Relaxed structures: NbWO5

Hydrostatic pressure was applied to NbWO5. The atoms and the lattice relaxed at each pressure.

NbWO5 (I4mm), at 2 GPa, relaxed in PBE:
{"group": "I4mm", "cell": {"a": 5.263, "c": 9.285}, "sites": [["Nb", "2a", 0, 0, 0.2017], ["O", "2a", 0, 0, 0.9962], ["O", "8c", 0.246, 0.246, 0.7508], ["W", "2a", 0, 0, 0.7991]]}

NbWO5 (I4mm), at 4 GPa, relaxed in PBE:
{"group": "I4mm", "cell": {"a": 5.256, "c": 9.173}, "sites": [["Nb", "2a", 0, 0, 0.2031], ["O", "2a", 0, 0, 0.9965], ["O", "8c", 0.2461, 0.2461, 0.7506], ["W", "2a", 0, 0, 0.798]]}

NbWO5 (I4mm), at 6 GPa, relaxed in PBE:
{"group": "I4mm", "cell": {"a": 5.251, "c": 9.055}, "sites": [["Nb", "2a", 0, 0, 0.2047], ["O", "2a", 0, 0, 0.9969], ["O", "8c", 0.2461, 0.2461, 0.7505], ["W", "2a", 0, 0, 0.7966]]}

NbWO5 (I4mm), at 8 GPa, relaxed in PBE:
{"group": "I4mm", "cell": {"a": 5.25, "c": 8.926}, "sites": [["Nb", "2a", 0, 0, 0.2067], ["O", "2a", 0, 0, 0.9972], ["O", "8c", 0.2461, 0.2461, 0.7503], ["W", "2a", 0, 0, 0.795]]}
